Relaxed structures: Al2Ge2O7

In Al2Ge2O7, every Ge atom was replaced by Ti or Sn. Each began in the structure of Al2Ge2O7, and the atoms and the lattice relaxed within its symmetry.

Al2Ge2O7 (C2/c), relaxed in r2SCAN (VASP):
{"group": "C2/c", "cell": {"a": 7.161, "b": 7.741, "c": 9.724, "beta": 110.44}, "sites": [["Al", "8f", 0.1707, 0.077, 0.979], ["Ge", "8f", 0.241, 0.252, 0.2945], ["O", "4e", 0, 0.3345, 0.25], ["O", "8f", 0.1005, 0.0827, 0.6025], ["O", "8f", 0.2108, 0.2723, 0.8716], ["O", "8f", 0.2133, 0.4315, 0.6014]]}

Al2Ti2O7 (C2/c), relaxed in PBEsol (VASP):
{"group": "C2/c", "cell": {"a": 6.684, "b": 7.982, "c": 10.249, "beta": 108.43}, "sites": [["Al", "8f", 0.054, 0.3297, 0.4829], ["O", "4e", 0, 0.0167, 0.75], ["O", "8f", 0.0446, 0.4647, 0.6252], ["O", "8f", 0.1671, 0.2139, 0.1152], ["O", "8f", 0.2221, 0.1583, 0.5848], ["Ti", "8f", 0.2329, 0.0223, 0.2022]]}

Al2Sn2O7 (C2/c), relaxed in PBEsol (VASP):
{"group": "C2/c", "cell": {"a": 7.858, "b": 7.216, "c": 10.461, "beta": 105.37}, "sites": [["Al", "8f", 0.1449, 0.0876, 0.9686], ["O", "4e", 0, 0.3808, 0.25], ["O", "8f", 0.0938, 0.1222, 0.5603], ["O", "8f", 0.1996, 0.3099, 0.8881], ["O", "8f", 0.208, 0.0243, 0.3337], ["Sn", "8f", 0.2366, 0.287, 0.2734]]}

Al2Sn2O7 (C2/c), held on the lattice of Al2Ge2O7, relaxed in r2SCAN (VASP):
{"group": "C2/c", "cell": {"a": 7.161, "b": 7.741, "c": 9.724, "beta": 110.44}, "sites": [["Al", "8f", 0.1737, 0.077, 0.9866], ["O", "4e", 0, 0.3527, 0.25], ["O", "8f", 0.0903, 0.03, 0.6274], ["O", "8f", 0.1695, 0.2725, 0.875], ["O", "8f", 0.1813, 0.4185, 0.5486], ["Sn", "8f", 0.2403, 0.2505, 0.6983]]}

Al2Sn2O7 (C2/c), held on the lattice of Al2Ge2O7, relaxed in PBEsol (VASP):
{"group": "C2/c", "cell": {"a": 7.176, "b": 7.762, "c": 9.737, "beta": 110.58}, "sites": [["Al", "8f", 0.1743, 0.0763, 0.9863], ["O", "4e", 0, 0.3582, 0.25], ["O", "8f", 0.0904, 0.029, 0.6285], ["O", "8f", 0.1706, 0.2718, 0.8745], ["O", "8f", 0.1785, 0.4161, 0.546], ["Sn", "8f", 0.2422, 0.25, 0.698]]}
